Relaxed structures: Ag2Cu7Al3

Films of Ag2Cu7Al3 with (010) faces were cut to different thicknesses. Each has the bulk's composition, and bare surfaces. Indices refer to the conventional cell of the ordered crystal (Imm2). On the tetragonal axes of the simpler crystal in which Cu and Ag aren't told apart, (010) is of the type {100}. The in-plane lattice was held at the bulk's, and all atoms relaxed.

Ag2Cu7Al3 (Imm2), relaxed in r2SCAN+D3(BJ)-ATM:
{"group": "Imm2", "cell": {"a": 3.666, "b": 11.08, "c": 7.655}, "sites": [["Ag", "2a", 0, 0, 0.4893], ["Ag", "2b", 0, 0.5, 0.2598], ["Al", "2a", 0, 0, 0.0132], ["Al", "4d", 0, 0.3239, 0.9954], ["Cu", "2b", 0, 0.5, 0.7393], ["Cu", "4d", 0, 0.1709, 0.2462], ["Cu", "4d", 0, 0.1739, 0.7519], ["Cu", "4d", 0, 0.3312, 0.5057]]}

The (010) surface of Ag2Cu7Al3 (Imm2), 5.5 Å film, relaxed in r2SCAN:
12
Lattice="7.6871 0 0 0 3.6767 0 0 0 16.8769" pbc="T T F"
Al 7.595 0 6.442
Cu 1.971 1.838 6.549
Cu 5.716 1.838 6.63
Cu 3.93 0 6.677
Ag 1.957 0 8.438
Cu 5.729 0 8.438
Al 3.919 1.838 8.438
Ag 7.625 1.838 8.438
Cu 3.93 0 10.2
Cu 5.716 1.838 10.247
Cu 1.971 1.838 10.328
Al 7.595 0 10.435

The (010) surface of Ag2Cu7Al3 (Imm2), 5.5 Å film, relaxed in PBEsol:
12
Lattice="7.6553 0 0 0 3.6629 0 0 0 16.8769" pbc="T T F"
Al 7.572 0 6.454
Cu 1.966 1.831 6.56
Cu 5.689 1.831 6.64
Cu 3.908 0 6.672
Ag 1.95 0 8.438
Cu 5.702 0 8.438
Al 3.896 1.831 8.438
Ag 7.595 1.831 8.438
Cu 3.908 0 10.205
Cu 5.689 1.831 10.237
Cu 1.966 1.831 10.317
Al 7.572 0 10.423

The (010) surface of Ag2Cu7Al3 (Imm2), 5.5 Å film, relaxed in r2SCAN+D3(BJ)-ATM:
12
Lattice="7.6567 0 0 0 3.6641 0 0 0 16.8769" pbc="T T F"
Al 7.569 0 6.438
Cu 1.963 1.832 6.547
Cu 5.693 1.832 6.628
Cu 3.912 0 6.674
Ag 1.95 0 8.438
Cu 5.705 0 8.438
Al 3.904 1.832 8.438
Ag 7.593 1.832 8.438
Cu 3.912 0 10.202
Cu 5.693 1.832 10.249
Cu 1.963 1.832 10.329
Al 7.569 0 10.439

The (010) surface of Ag2Cu7Al3 (Imm2), 11.1 Å film, relaxed in r2SCAN:
24
Lattice="7.6871 0 0 0 3.6767 0 0 0 22.4128" pbc="T T F"
Al 7.602 0 6.438
Cu 1.971 1.838 6.532
Cu 3.939 0 6.636
Cu 5.724 1.838 6.617
Ag 1.979 0 8.412
Al 3.929 1.838 8.402
Ag 7.613 1.838 8.436
Cu 5.7 0 8.463
Cu 3.878 0 10.287
Cu 5.727 1.838 10.33
Al 7.654 0 10.383
Cu 1.938 1.838 10.366
Cu 5.781 0 12.047
Al 3.811 1.838 12.029
Cu 1.883 0 12.083
Cu 0.035 1.838 12.125
Cu 1.857 1.838 13.95
Al 0.085 0 14.01
Ag 3.769 0 13.977
Ag 5.822 1.838 14.001
Cu 1.88 0 15.795
Cu 0.096 1.838 15.776
Cu 5.815 0 15.881
Al 3.758 1.838 15.974

The (010) surface of Ag2Cu7Al3 (Imm2), 11.1 Å film, relaxed in PBEsol:
24
Lattice="7.6553 0 0 0 3.6629 0 0 0 22.4128" pbc="T T F"
Al 7.579 0 6.462
Cu 3.914 0 6.65
Cu 1.974 1.831 6.559
Cu 5.692 1.831 6.639
Ag 1.97 0 8.433
Al 3.905 1.831 8.417
Ag 7.583 1.831 8.441
Cu 5.676 0 8.475
Cu 3.861 0 10.295
Cu 5.703 1.831 10.33
Al 7.625 0 10.377
Cu 1.931 1.831 10.37
Cu 5.758 0 12.042
Al 3.798 1.831 12.035
Cu 1.876 0 12.083
Cu 0.033 1.831 12.118
Cu 1.848 1.831 13.938
Al 0.078 0 13.996
Ag 3.755 0 13.972
Ag 5.797 1.831 13.98
Cu 1.865 0 15.774
Cu 0.087 1.831 15.763
Cu 5.801 0 15.854
Al 3.752 1.831 15.951

The (010) surface of Ag2Cu7Al3 (Imm2), 11.1 Å film, relaxed in r2SCAN+D3(BJ)-ATM:
24
Lattice="7.6567 0 0 0 3.6641 0 0 0 22.4128" pbc="T T F"
Al 7.573 0 6.444
Cu 1.965 1.832 6.539
Cu 3.922 0 6.644
Cu 5.699 1.832 6.625
Ag 1.971 0 8.42
Al 3.914 1.832 8.414
Ag 7.582 1.832 8.442
Cu 5.678 0 8.473
Cu 3.863 0 10.292
Cu 5.705 1.832 10.334
Al 7.624 0 10.385
Cu 1.93 1.832 10.367
Cu 5.758 0 12.046
Al 3.796 1.832 12.028
Cu 1.877 0 12.079
Cu 0.034 1.832 12.121
Cu 1.85 1.832 13.94
Al 0.085 0 13.999
Ag 3.754 0 13.971
Ag 5.799 1.832 13.992
Cu 1.871 0 15.788
Cu 0.094 1.832 15.769
Cu 5.793 0 15.874
Al 3.745 1.832 15.969

The (010) surface of Ag2Cu7Al3 (Imm2), 16.6 Å film, relaxed in r2SCAN:
36
Lattice="7.6871 0 0 0 3.6767 0 0 0 27.9487" pbc="T T F"
Al 7.598 0 6.415
Cu 1.98 1.838 6.508
Cu 3.945 0 6.619
Cu 5.72 1.838 6.598
Ag 1.976 0 8.391
Al 3.929 1.838 8.391
Ag 7.612 1.838 8.419
Cu 5.702 0 8.46
Cu 3.875 0 10.269
Cu 1.944 1.838 10.343
Cu 5.726 1.838 10.318
Al 7.658 0 10.38
Cu 5.767 0 12.031
Al 3.805 1.838 12.026
Cu 1.896 0 12.07
Cu 0.047 1.838 12.101
Al 0.098 0 13.974
Ag 3.759 0 13.974
Cu 1.837 1.838 13.974
Ag 5.843 1.838 13.974
Cu 0.047 1.838 15.847
Cu 1.896 0 15.879
Cu 5.767 0 15.917
Al 3.805 1.838 15.923
Al 7.658 0 17.568
Cu 1.944 1.838 17.605
Cu 5.726 1.838 17.631
Cu 3.875 0 17.68
Cu 5.702 0 19.489
Ag 7.612 1.838 19.529
Ag 1.976 0 19.557
Al 3.929 1.838 19.557
Cu 3.945 0 21.33
Cu 1.98 1.838 21.441
Cu 5.72 1.838 21.351
Al 7.598 0 21.533

The (010) surface of Ag2Cu7Al3 (Imm2), 16.6 Å film, relaxed in PBEsol:
36
Lattice="7.6553 0 0 0 3.6629 0 0 0 27.9487" pbc="T T F"
Al 7.577 0 6.457
Cu 3.919 0 6.647
Cu 1.981 1.831 6.551
Cu 5.689 1.831 6.636
Ag 1.968 0 8.428
Al 3.905 1.831 8.421
Ag 7.583 1.831 8.44
Cu 5.678 0 8.485
Cu 3.858 0 10.292
Cu 5.702 1.831 10.332
Al 7.629 0 10.388
Cu 1.937 1.831 10.362
Cu 5.748 0 12.043
Al 3.794 1.831 12.045
Cu 1.885 0 12.083
Cu 0.044 1.831 12.11
Al 0.09 0 13.974
Ag 3.747 0 13.974
Cu 1.831 1.831 13.974
Ag 5.817 1.831 13.974
Cu 0.044 1.831 15.839
Cu 1.885 0 15.866
Cu 5.748 0 15.906
Al 3.794 1.831 15.904
Al 7.629 0 17.561
Cu 1.937 1.831 17.586
Cu 5.702 1.831 17.617
Cu 3.858 0 17.657
Ag 1.968 0 19.52
Cu 5.678 0 19.464
Al 3.905 1.831 19.527
Ag 7.583 1.831 19.508
Cu 3.919 0 21.302
Cu 5.689 1.831 21.313
Cu 1.981 1.831 21.398
Al 7.577 0 21.492

The (010) surface of Ag2Cu7Al3 (Imm2), 16.6 Å film, relaxed in r2SCAN+D3(BJ)-ATM:
36
Lattice="7.6567 0 0 0 3.6641 0 0 0 27.9487" pbc="T T F"
Al 7.571 0 6.431
Cu 1.973 1.832 6.526
Cu 3.928 0 6.637
Cu 5.697 1.832 6.616
Ag 1.968 0 8.41
Al 3.914 1.832 8.412
Ag 7.581 1.832 8.437
Cu 5.68 0 8.479
Cu 3.858 0 10.283
Cu 5.704 1.832 10.331
Al 7.628 0 10.392
Cu 1.936 1.832 10.354
Cu 5.745 0 12.04
Al 3.79 1.832 12.034
Cu 1.888 0 12.077
Cu 0.046 1.832 12.107
Al 0.097 0 13.974
Ag 3.744 0 13.974
Cu 1.831 1.832 13.974
Ag 5.819 1.832 13.974
Cu 0.046 1.832 15.842
Cu 1.888 0 15.872
Cu 5.745 0 15.909
Al 3.79 1.832 15.915
Al 7.628 0 17.557
Cu 1.936 1.832 17.595
Cu 5.704 1.832 17.618
Cu 3.858 0 17.666
Ag 1.968 0 19.539
Cu 5.68 0 19.469
Al 3.914 1.832 19.537
Ag 7.581 1.832 19.512
Cu 3.928 0 21.311
Cu 5.697 1.832 21.333
Cu 1.973 1.832 21.423
Al 7.571 0 21.517
